Crystal record: LiLaRu2O6 (Imm2)

LiLaRu2O6 was built from NaLaRu2O6 (Imm2; itself made from SrRuO3 by substitution) by replacing Na by Li.

How was it computed?
Structure relaxed by r2SCAN in the program VASP. Relaxed separately: PBEsol (VASP).

Computing times, on virtual CPUs of a shared Intel Xeon server
Method | k-points | One run
r2SCAN (VASP) | 8×8×8 | 14 min on 16 CPUs
PBEsol (VASP) | 8×8×8 | 2.9 min on 6 CPUs
One run is the wall time to compute the 10-atom cell from scratch, at fixed geometry with those k-points, plus any analysis of its bands, orbitals and charges, which differs between methods.

r2SCAN tends to overstate a metal's moments. r2SCAN often misses the gap of magnetic compounds like this one. Bulk LiLaRu2O6 was computed with parallel spins. At its relaxed geometry under PBEsol, one antiparallel start ends within 15 meV per magnetic atom, so the true order is left open. That test may not hold for r2SCAN, which finds much larger moments.

What does the calculation predict?
Formation energy (eV/atom): r2SCAN gives −1.980
Spin moment per atom (μB): r2SCAN gives 0.40, PBEsol gives 0.11
Volume per atom (Å³): r2SCAN gives 11.40

It has no band gap in r2SCAN, and the states at the Fermi level are mainly Ru d and O p.

What is known of its stability?
At 0 K, the machine-learned potential MACE-MPA-0 finds it unstable, with imaginary vibration in a supercell of 80 atoms (down to 84i cm⁻¹).

Where are the atoms?
The crystal is orthorhombic (Imm2). Its primitive cell in JSON:
{"lattice_angstrom": [[-2.7465, 3.8021, 2.7293], [2.7465, -3.8021, 2.7293], [2.7465, 3.8021, -2.7293]], "species": ["O", "O", "O", "O", "O", "O", "Li", "Ru", "Ru", "La"], "fractional": [[0.0744, 0.0038, 0.5454], [0.5923, 0.5923, 0.0], [0.4584, 0.5289, 0.4546], [0.0744, 0.5289, 0.0706], [0.8887, 0.3887, 0.5], [0.4584, 0.0038, 0.9294], [0.4364, 0.9364, 0.5], [0.2499, 0.5017, 0.7483], [0.7534, 0.5017, 0.2517], [0.0138, 0.0138, 0.0]]}